Relaxed structures: In4GaSb5

One point defect at a time was put into In4GaSb5: Sb vacancy (site 2 of 5); Ga interstitial; Sb interstitial. The perfect cell has 30 atoms. Its lattice was held, and the atoms relaxed.

In4GaSb5 (R3m), relaxed in PBEsol:
{"group": "R3m", "cell": {"a": 4.556, "c": 55.776}, "sites": [["Ga", "3a", 0, 0, 0.5997], ["In", "3a", 0, 0, 0.2021], ["In", "3a", 0, 0, 0.3994], ["In", "3a", 0, 0, 0.8007], ["In", "3a", 0, 0, 0.9981], ["Sb", "3a", 0, 0, 0.0486], ["Sb", "3a", 0, 0, 0.2527], ["Sb", "3a", 0, 0, 0.4499], ["Sb", "3a", 0, 0, 0.6473], ["Sb", "3a", 0, 0, 0.8512]]}

A neutral Sb vacancy (site 2 of 5) in In4GaSb5 (R3m), 30-atom cell, relaxed in PBEsol:
29
Lattice="6.8343 -3.9458 0 -6.8343 -3.9458 0 2.2781 -1.3153 -18.592" pbc="T T T"
Sb -2.241 -6.557 -17.574
Sb 2.28 -6.618 -17.574
Sb -0.033 -2.611 -17.553
Ga -2.267 -6.569 -14.878
Ga 2.277 -6.589 -14.878
Ga -0.012 -2.624 -14.845
Sb 2.29 -3.953 -14.058
Sb -0.001 -7.875 -14.022
Sb -2.293 -3.953 -14.022
In 2.264 -3.938 -11.172
In 6.83 -3.951 -11.143
In -2.275 -3.94 -11.143
Sb 4.571 -5.27 -10.098
Sb 0 -5.226 -10.093
Sb 2.247 -1.333 -10.093
In 4.876 -5.446 -7.2
In 0.001 -4.88 -7.192
In 1.949 -1.506 -7.192
Sb -2.279 -6.574 -6.521
Sb 2.276 -6.577 -6.521
In 0.009 -2.636 -4.508
In -2.273 -6.579 -3.705
In 2.283 -6.58 -3.705
Sb 6.838 -4.106 -2.889
Sb -2.137 -3.869 -2.889
Sb 2.151 -3.872 -2.886
In -2.221 -3.911 -0.027
In 2.229 -3.918 -0.025
In -0.002 -0.067 -0.027

A neutral Ga interstitial in In4GaSb5 (R3m), 30-atom cell, relaxed in PBEsol:
31
Lattice="6.8343 -3.9458 0 -6.8343 -3.9458 0 2.2781 -1.3153 -18.592" pbc="T T T"
In -0.071 -5.303 -18.451
In 2.206 -1.359 -18.451
Sb 2.235 -6.602 -17.484
Sb -0.105 -2.655 -17.485
Sb 4.484 -2.707 -17.484
Ga 4.482 -5.303 -15.706
Ga 2.14 -6.658 -14.78
Ga -0.01 -2.71 -14.782
Ga 4.485 -2.597 -14.78
Sb -2.352 -3.955 -14.012
Sb 2.23 -4.003 -14.023
Sb 6.732 -4.004 -14.012
In -2.349 -3.981 -11.184
In 2.216 -3.995 -11.199
In 6.756 -3.994 -11.184
Sb -0.068 -5.303 -10.256
Sb 2.207 -1.363 -10.256
Sb 4.481 -5.303 -10.228
In -0.066 -5.299 -7.447
In 4.475 -5.299 -7.425
In 2.205 -1.366 -7.447
Sb 2.201 -6.632 -6.493
Sb -0.081 -2.668 -6.493
Sb 4.492 -2.663 -6.493
In 2.201 -6.668 -3.691
In -0.116 -2.649 -3.691
In 4.524 -2.645 -3.691
Sb 2.204 -3.988 -2.884
Sb -2.354 -3.985 -2.675
Sb 6.757 -3.987 -2.675
In 2.205 -3.988 -0.114

A neutral Sb interstitial in In4GaSb5 (R3m), 30-atom cell, relaxed in PBEsol:
31
Lattice="6.8343 -3.9458 0 -6.8343 -3.9458 0 2.2781 -1.3153 -18.592" pbc="T T T"
In -0.018 -5.132 -18.584
In 4.522 -5.106 -18.539
Sb 2.24 -6.453 -17.635
Sb -2.322 -6.402 -17.638
Sb 6.81 -6.448 -17.643
Ga 2.041 -6.436 -15.028
Ga 4.501 -2.602 -15.028
Ga 0.152 -2.48 -15.032
Sb 2.33 -3.902 -14.184
Sb 6.684 -3.892 -14.193
Sb -3.771 -4.495 -13.701
Sb -0.883 -4.486 -13.713
In -0.02 -7.866 -11.344
In 2.227 -3.92 -11.334
In -2.309 -3.947 -11.106
Sb 4.523 -5.206 -10.347
Sb 0.012 -5.277 -10.235
Sb 2.197 -1.325 -10.237
In 4.527 -5.278 -7.527
In 0.008 -5.311 -7.434
In 2.201 -1.361 -7.435
Sb 2.285 -6.609 -6.508
Sb -0.069 -2.671 -6.503
Sb 4.519 -2.653 -6.546
In -2.321 -6.536 -3.748
In 2.264 -6.505 -3.717
In -0.048 -2.583 -3.71
Sb -0.026 -7.825 -2.812
Sb -2.32 -3.907 -2.778
Sb 2.24 -3.878 -2.752
In -0.054 -7.752 -0.023
